Computed properties of HfVCo2Si2 (Pmn21)

This crystal was derived from HfCoSi (Pnma) by replacing 50% of the Hf by V in an ordered pattern.

Method
r2SCAN: meta-GGA DFT (VASP), gave the structure
PBEsol: plane-wave DFT (VASP), relaxed for itself
SevenNet-0: machine-learned potential, relaxed for itself
LDA: plane-wave DFT (GPAW), at the r2SCAN geometry

Computing times, on virtual CPUs of a shared Intel Xeon server
Method | k-points | One run
r2SCAN (VASP) | 5×8×4 | not given
r2SCAN (GPAW) | 5×8×4 | 4.8 min on 8 CPUs
PBEsol (VASP) | 5×8×4 | not given
LDA (GPAW) | 5×8×4 | 3.4 min on 4 CPUs
TASK (VASP) | 5×8×4 | not given
TPSS (VASP) | 5×8×4 | not given
SevenNet-0 | n/a | under 1 s on 1 CPU
One run is the wall time to compute the 12-atom cell from scratch, at fixed geometry with those k-points, plus any analysis of its bands, orbitals and charges, which differs between methods.

The properties listed below are for a state with no moment on Co. The density of states is a broadened average over interpolated bands, and can be 20% or more from the value at the Fermi level itself.

Structure
data_HfVCo2Si2
_symmetry_space_group_name_H-M 'Pmn21'
_symmetry_Int_Tables_number 31
_cell_length_a 3.653
_cell_length_b 6.156
_cell_length_c 6.934
_cell_angle_alpha 90
_cell_angle_beta 90
_cell_angle_gamma 90
loop_
_atom_site_label
_atom_site_fract_x
_atom_site_fract_y
_atom_site_fract_z
Si1 0 0.0411 0.1168
Si2 0 0.5108 0.3807
Co1 0 0.888 0.4368
Co2 0 0.3999 0.0629
V1 0 0.7725 0.8167
Hf1 0 0.2617 0.6861

Properties
Method | Formation energy (eV/atom) | Volume per atom (Å³) | Bulk modulus (GPa) | Density of states within 0.4 eV of E_F (states/eV per atom)
r2SCAN | −0.656 | 13.00 | n/a | 0.72
PBEsol | −0.766 | 12.87 | n/a | 0.79
SevenNet-0 | −0.739 | 13.29 | 198 | n/a
LDA | n/a | n/a | n/a | 0.80

It has no band gap in r2SCAN, and the states at the Fermi level are mainly Co d and V d.

Stability
At 0 K, SevenNet-0 finds no imaginary vibration in a supercell of 48 atoms. Its r2SCAN energy of mixing from HfCoSi and VCoSi in the Pnma structure is +33 meV/atom.